Relaxed structures: GeSi2O6

Biaxial strain was applied to GeSi2O6 in the (010) plane. Positive strain is tensile. Indices refer to the conventional cell of the ordered crystal (C2). On the hexagonal axes of the simpler crystal in which Si and Ge aren't told apart, (010) is of the type {11-20}. The atoms and the rest of the lattice relaxed, so that the only stress is the imposed one.

GeSi2O6 (C2), +1.2% biaxial strain in the (010) plane, relaxed in PBE (GPAW):
{"group": "C2", "cell": {"a": 8.908, "b": 4.981, "c": 5.653, "beta": 90.66}, "sites": [["Ge", "2b", 0, 0.4699, 0.5], ["O", "4c", 0.07, 0.6731, 0.2691], ["O", "4c", 0.1411, 0.2583, 0.6197], ["O", "4c", 0.2138, 0.0678, 0.0526], ["Si", "4c", 0.2335, 0.7659, 0.1638]]}

GeSi2O6 (C2), +2.4% biaxial strain in the (010) plane, relaxed in PBE (GPAW):
{"group": "C2", "cell": {"a": 9.013, "b": 4.965, "c": 5.72, "beta": 90.66}, "sites": [["Ge", "2b", 0, 0.472, 0.5], ["O", "4c", 0.0752, 0.6745, 0.2754], ["O", "4c", 0.1373, 0.26, 0.6258], ["O", "4c", 0.215, 0.065, 0.0504], ["Si", "4c", 0.2356, 0.7645, 0.1646]]}

GeSi2O6 (C2), +3.6% biaxial strain in the (010) plane, relaxed in PBE (GPAW):
{"group": "C2", "cell": {"a": 9.119, "b": 4.954, "c": 5.787, "beta": 90.66}, "sites": [["Ge", "2b", 0, 0.4746, 0.5], ["O", "4c", 0.0806, 0.6762, 0.2822], ["O", "4c", 0.1331, 0.2627, 0.6324], ["O", "4c", 0.2158, 0.0609, 0.0472], ["Si", "4c", 0.2379, 0.7629, 0.1654]]}

GeSi2O6 (C2), +3.6% biaxial strain in the (010) plane, other dimensions held, relaxed in PBE (GPAW):
{"group": "C2", "cell": {"a": 9.119, "b": 4.999, "c": 5.787, "beta": 90.66}, "sites": [["Ge", "2b", 0, 0.4772, 0.5], ["O", "4c", 0.0811, 0.6781, 0.2835], ["O", "4c", 0.1325, 0.2668, 0.6333], ["O", "4c", 0.2157, 0.0547, 0.0424], ["Si", "4c", 0.2382, 0.7618, 0.165]]}
